Relaxed structures: Bi2OS2

Biaxial strain was applied to Bi2OS2 in the (001) plane. Positive strain is tensile. The atoms and the rest of the lattice relaxed, so that the only stress is the imposed one.

Bi2OS2 (P4/nmm), relaxed in HSE06+D3 (VASP):
{"group": "P4/nmm", "origin": 2, "cell": {"a": 3.93, "c": 13.969}, "sites": [["Bi", "2c", 0.25, 0.25, 0.3657], ["Bi", "2c", 0.25, 0.25, 0.9107], ["O", "2a", 0.25, 0.75, 0], ["S", "2c", 0.25, 0.25, 0.1875], ["S", "2c", 0.25, 0.25, 0.6075]]}

Bi2OS2 (P4/nmm), relaxed in rev-vdW-DF2 (VASP):
{"group": "P4/nmm", "origin": 2, "cell": {"a": 3.969, "c": 13.95}, "sites": [["Bi", "2c", 0.25, 0.25, 0.3681], ["Bi", "2c", 0.25, 0.25, 0.9091], ["O", "2a", 0.25, 0.75, 0], ["S", "2c", 0.25, 0.25, 0.1871], ["S", "2c", 0.25, 0.25, 0.605]]}

Bi2OS2 (P4/nmm), -0.75% biaxial strain in the (001) plane, relaxed in HSE06+D3 (VASP):
{"group": "P4/nmm", "origin": 2, "cell": {"a": 3.9, "c": 14.049}, "sites": [["Bi", "2c", 0.25, 0.25, 0.3654], ["Bi", "2c", 0.25, 0.25, 0.9105], ["O", "2a", 0.25, 0.75, 0], ["S", "2c", 0.25, 0.25, 0.188], ["S", "2c", 0.25, 0.25, 0.6061]]}

Bi2OS2 (P4/nmm), -0.75% biaxial strain in the (001) plane, relaxed in rev-vdW-DF2 (VASP):
{"group": "P4/nmm", "origin": 2, "cell": {"a": 3.939, "c": 14.045}, "sites": [["Bi", "2c", 0.25, 0.25, 0.3676], ["Bi", "2c", 0.25, 0.25, 0.909], ["O", "2a", 0.25, 0.75, 0], ["S", "2c", 0.25, 0.25, 0.1877], ["S", "2c", 0.25, 0.25, 0.6032]]}

Bi2OS2 (P4/nmm), -0.75% biaxial strain in the (001) plane, relaxed in r2SCAN+D3(BJ) (VASP):
{"group": "P4/nmm", "origin": 2, "cell": {"a": 3.917, "c": 13.995}, "sites": [["Bi", "2c", 0.25, 0.25, 0.3666], ["Bi", "2c", 0.25, 0.25, 0.9096], ["O", "2a", 0.25, 0.75, 0], ["S", "2c", 0.25, 0.25, 0.1879], ["S", "2c", 0.25, 0.25, 0.6058]]}

Bi2OS2 (P4/nmm), -1.5% biaxial strain in the (001) plane, relaxed in HSE06+D3 (VASP):
{"group": "P4/nmm", "origin": 2, "cell": {"a": 3.871, "c": 14.148}, "sites": [["Bi", "2c", 0.25, 0.25, 0.3649], ["Bi", "2c", 0.25, 0.25, 0.9104], ["O", "2a", 0.25, 0.75, 0], ["S", "2c", 0.25, 0.25, 0.1885], ["S", "2c", 0.25, 0.25, 0.6044]]}

Bi2OS2 (P4/nmm), -1.5% biaxial strain in the (001) plane, relaxed in rev-vdW-DF2 (VASP):
{"group": "P4/nmm", "origin": 2, "cell": {"a": 3.909, "c": 14.148}, "sites": [["Bi", "2c", 0.25, 0.25, 0.367], ["Bi", "2c", 0.25, 0.25, 0.909], ["O", "2a", 0.25, 0.75, 0], ["S", "2c", 0.25, 0.25, 0.1882], ["S", "2c", 0.25, 0.25, 0.6012]]}

Bi2OS2 (P4/nmm), -1.5% biaxial strain in the (001) plane, relaxed in r2SCAN+D3(BJ) (VASP):
{"group": "P4/nmm", "origin": 2, "cell": {"a": 3.887, "c": 14.092}, "sites": [["Bi", "2c", 0.25, 0.25, 0.3661], ["Bi", "2c", 0.25, 0.25, 0.9095], ["O", "2a", 0.25, 0.75, 0], ["S", "2c", 0.25, 0.25, 0.1884], ["S", "2c", 0.25, 0.25, 0.6039]]}

Bi2OS2 (P4/nmm), -2.25% biaxial strain in the (001) plane, relaxed in HSE06+D3 (VASP):
{"group": "P4/nmm", "origin": 2, "cell": {"a": 3.841, "c": 14.251}, "sites": [["Bi", "2c", 0.25, 0.25, 0.3642], ["Bi", "2c", 0.25, 0.25, 0.9104], ["O", "2a", 0.25, 0.75, 0], ["S", "2c", 0.25, 0.25, 0.189], ["S", "2c", 0.25, 0.25, 0.6025]]}

Bi2OS2 (P4/nmm), -2.25% biaxial strain in the (001) plane, relaxed in rev-vdW-DF2 (VASP):
{"group": "P4/nmm", "origin": 2, "cell": {"a": 3.879, "c": 14.262}, "sites": [["Bi", "2c", 0.25, 0.25, 0.3662], ["Bi", "2c", 0.25, 0.25, 0.909], ["O", "2a", 0.25, 0.75, 0], ["S", "2c", 0.25, 0.25, 0.1886], ["S", "2c", 0.25, 0.25, 0.599]]}

Bi2OS2 (P4/nmm), -2.25% biaxial strain in the (001) plane, relaxed in r2SCAN+D3(BJ) (VASP):
{"group": "P4/nmm", "origin": 2, "cell": {"a": 3.858, "c": 14.196}, "sites": [["Bi", "2c", 0.25, 0.25, 0.3655], ["Bi", "2c", 0.25, 0.25, 0.9095], ["O", "2a", 0.25, 0.75, 0], ["S", "2c", 0.25, 0.25, 0.189], ["S", "2c", 0.25, 0.25, 0.6018]]}

Bi2OS2 (P4/nmm), -2.25% biaxial strain in the (001) plane, other dimensions held, relaxed in HSE06+D3 (VASP):
{"group": "P4/nmm", "origin": 2, "cell": {"a": 3.841, "c": 13.968}, "sites": [["Bi", "2c", 0.25, 0.25, 0.367], ["Bi", "2c", 0.25, 0.25, 0.909], ["O", "2a", 0.25, 0.75, 0], ["S", "2c", 0.25, 0.25, 0.1891], ["S", "2c", 0.25, 0.25, 0.6031]]}

Bi2OS2 (P4/nmm), -2.25% biaxial strain in the (001) plane, other dimensions held, relaxed in rev-vdW-DF2 (VASP):
{"group": "P4/nmm", "origin": 2, "cell": {"a": 3.879, "c": 13.95}, "sites": [["Bi", "2c", 0.25, 0.25, 0.3687], ["Bi", "2c", 0.25, 0.25, 0.9074], ["O", "2a", 0.25, 0.75, 0], ["S", "2c", 0.25, 0.25, 0.1883], ["S", "2c", 0.25, 0.25, 0.6012]]}

Bi2OS2 (P4/nmm), -2.25% biaxial strain in the (001) plane, other dimensions held, relaxed in r2SCAN+D3(BJ) (VASP):
{"group": "P4/nmm", "origin": 2, "cell": {"a": 3.858, "c": 13.907}, "sites": [["Bi", "2c", 0.25, 0.25, 0.368], ["Bi", "2c", 0.25, 0.25, 0.908], ["O", "2a", 0.25, 0.75, 0], ["S", "2c", 0.25, 0.25, 0.1888], ["S", "2c", 0.25, 0.25, 0.6034]]}
